Relaxed structures: Ni3CuAl2

Films of Ni3CuAl2 were cut with (110) or (101) faces. Each has the bulk's composition, and bare surfaces. Indices refer to the conventional cell of the ordered crystal (P4/mmm). On the cubic axes of the simpler crystal in which Al and Cu aren't told apart, (110) is of the type {110} and (101) is of the type {310}. The in-plane lattice was held at the bulk's, and all atoms relaxed.

The (110) surface of Ni3CuAl2 (P4/mmm), 8.2 Å film, relaxed in LDA (SIESTA):
24
Lattice="8.0815 0 0 0 4.0472 0 0 0 19.1449" pbc="T T F"
Al 1.412 0 6.376
Al 6.669 0 6.376
Cu 4.041 0 6.495
Ni 0 2.024 6.666
Ni 2.677 2.024 6.686
Ni 5.404 2.024 6.686
Ni 0 0 8.51
Ni 2.688 0 8.487
Ni 5.393 0 8.487
Al 1.398 2.024 8.618
Al 6.684 2.024 8.618
Cu 4.041 2.024 8.654
Al 1.398 0 10.527
Cu 4.041 0 10.491
Al 6.684 0 10.527
Ni 0 2.024 10.635
Ni 2.688 2.024 10.658
Ni 5.393 2.024 10.658
Ni 0 0 12.478
Ni 2.677 0 12.459
Ni 5.404 0 12.459
Cu 4.041 2.024 12.65
Al 1.412 2.024 12.769
Al 6.669 2.024 12.769

The (101) surface of Ni3CuAl2 (P4/mmm), 8.2 Å film, relaxed in r2SCAN (our DFT code):
18
Lattice="8.6902 0 0 0 2.8922 0 0 0 20.2864" pbc="T T F"
Ni 5.315 0 6.633
Al 0.794 1.446 6.637
Cu 3.399 1.446 7.237
Ni 7.759 0 7.465
Ni 1.701 0 8.293
Al 5.942 1.446 8.325
Ni 4.143 0 9.134
Al 8.617 1.446 9.299
Ni 6.738 0 10.143
Cu 2.393 1.446 10.143
Al 4.859 1.446 10.987
Ni 0.643 0 11.152
Ni 3.085 0 11.993
Al 7.534 1.446 11.962
Ni 5.717 0 12.821
Cu 1.387 1.446 13.05
Al 3.991 1.446 13.649
Ni 8.161 0 13.654

The (101) surface of Ni3CuAl2 (P4/mmm), 8.2 Å film, relaxed in PBEsol (our DFT code):
18
Lattice="8.6432 0 0 0 2.8968 0 0 0 20.2864" pbc="T T F"
Ni 5.299 0 6.63
Al 0.806 1.448 6.633
Cu 3.39 1.448 7.232
Ni 7.724 0 7.467
Ni 1.704 0 8.295
Al 5.912 1.448 8.323
Ni 4.119 0 9.13
Al 8.58 1.448 9.302
Ni 6.702 0 10.143
Cu 2.38 1.448 10.143
Al 4.823 1.448 10.985
Ni 0.641 0 11.157
Ni 3.056 0 11.991
Al 7.491 1.448 11.963
Ni 5.679 0 12.819
Cu 1.37 1.448 13.054
Ni 8.104 0 13.656
Al 3.954 1.448 13.653

The (101) surface of Ni3CuAl2 (P4/mmm), 8.2 Å film, relaxed in LDA (SIESTA):
18
Lattice="8.5732 0 0 0 2.8618 0 0 0 20.2864" pbc="T T F"
Ni 5.253 0 6.681
Al 0.788 1.431 6.651
Cu 3.364 1.431 7.281
Ni 7.649 0 7.493
Ni 1.679 0 8.314
Al 5.857 1.431 8.354
Ni 4.083 0 9.153
Al 8.503 1.431 9.303
Ni 6.647 0 10.143
Cu 2.361 1.431 10.143
Al 4.792 1.431 10.984
Ni 0.639 0 11.133
Al 7.438 1.431 11.933
Ni 3.042 0 11.972
Ni 5.646 0 12.793
Cu 1.357 1.431 13.006
Ni 8.042 0 13.606
Al 3.933 1.431 13.635
